Relaxed structures: TiS3

In TiS3, one Ti atom in 8 was replaced by Cu or Pt. All runs used one cell of 32 atoms, in which the atoms and the lattice relaxed.

TiS3 (P21/m), relaxed in rVV10:
{"group": "P2_1/m", "cell": {"a": 5.049, "b": 3.44, "c": 8.869, "beta": 96.86}, "sites": [["S", "2e", 0.0247, 0.75, 0.8232], ["S", "2e", 0.2611, 0.25, 0.5501], ["S", "2e", 0.3831, 0.25, 0.1724], ["Ti", "2e", 0.2182, 0.75, 0.3466]]}

Cu substituting for Ti in TiS3 (P21/m), 1 in 8, spin-polarized, relaxed in rVV10:
32
Lattice="-5.08 6.9048 -0.3331 -5.08 -6.9048 -0.3331 4.5331 0 9.2059" pbc="T T T"
S -7.848 0.515 0.827
S -2.768 -2.241 1.16
S -4.876 0.852 1.237
S -4.876 4.327 1.237
S -4.717 -5.915 1.398
S -4.717 -2.716 1.398
S -2.82 0.95 1.418
S -2.82 4.228 1.418
Ti -3.932 -0.842 2.826
Ti -3.932 6.02 2.826
Ti -4.04 2.589 2.874
Cu -4.495 -4.316 3.091
S -6.561 -0.878 3.574
S -1.457 -4.316 3.864
S -1.481 -0.848 3.907
S -1.718 2.589 4.009
S -4.112 -2.591 4.621
S -4.121 0.838 4.637
S -4.121 4.34 4.637
S 0.968 0.865 4.954
Ti -1.629 -6.003 5.647
Ti -1.629 -2.628 5.647
Ti -1.655 0.841 5.736
Ti -1.655 4.337 5.736
S -2.826 -0.923 7.041
S -2.741 -4.316 7.119
S -0.681 -4.316 7.249
S -2.763 2.589 7.231
S -0.78 -0.896 7.341
S -0.698 2.589 7.258
S -0.78 6.075 7.341
S 2.254 -0.804 7.374

Pt substituting for Ti in TiS3 (P21/m), 1 in 8, relaxed in rVV10:
32
Lattice="-4.9931 7.0096 -0.1552 -4.9931 -7.0096 -0.1552 4.1422 0 9.0814" pbc="T T T"
S -5.195 -2.115 1.155
S -0.202 0.363 1.31
S -3.094 0.871 1.432
S -3.094 4.386 1.432
S -8.313 0.987 1.484
S -5.162 1.018 1.475
S -5.162 4.24 1.475
S -3.32 -2.739 1.639
Ti -4.193 -0.799 2.937
Ti -4.193 6.056 2.937
Ti -4.035 2.629 2.962
Pt -3.8 -4.381 3.316
S -6.683 -0.852 3.834
S -1.531 2.629 3.91
S -1.69 -0.901 3.989
S -1.572 -4.381 4.11
S -4.175 -2.534 4.838
S -4.163 0.911 4.766
S -4.163 4.346 4.766
S 0.818 0.782 4.993
Ti -1.688 0.897 5.75
Ti -1.688 4.36 5.75
Ti -1.713 -6.182 5.851
Ti -1.713 -2.58 5.851
S -5.643 -0.935 7.074
S -0.65 -0.818 7.229
S -2.788 2.629 7.199
S -2.799 -4.381 7.267
S -0.731 2.629 7.316
S -0.743 -4.381 7.4
S -2.71 -0.827 7.367
S 2.283 -0.925 7.523

Pt substituting for Ti in TiS3 (P21/m), 1 in 8, relaxed in r2SCAN+rVV10:
32
Lattice="-4.9446 6.9266 -0.0501 -4.9446 -6.9266 -0.0501 3.9152 0 8.9415" pbc="T T T"
S -5.3 -2.099 1.276
S -0.355 0.367 1.326
S -3.225 0.849 1.493
S -3.225 4.346 1.493
S -5.261 1.004 1.593
S -5.261 4.191 1.593
S -3.451 -2.722 1.746
S -8.395 0.99 1.696
Ti -4.278 -0.791 3.021
Ti -4.11 2.597 3.027
Ti 0.666 -0.941 3.071
Pt -3.895 -4.329 3.409
S -1.59 2.597 3.909
S -1.771 -0.893 4.002
S -6.715 -0.839 3.952
S -1.676 -4.329 4.107
S -4.202 0.907 4.817
S -4.202 4.288 4.817
S -4.216 -2.504 4.904
S 0.729 0.772 4.954
Ti -1.726 0.883 5.739
Ti -1.726 4.312 5.739
Ti -1.759 -2.554 5.838
Ti -6.703 0.822 5.788
S -5.641 -0.914 7.158
S -0.696 -0.817 7.208
S -2.783 2.597 7.186
S -2.795 -4.329 7.275
S -0.763 -4.329 7.342
S -2.726 -0.812 7.329
S -0.752 2.597 7.274
S 2.218 -0.92 7.38
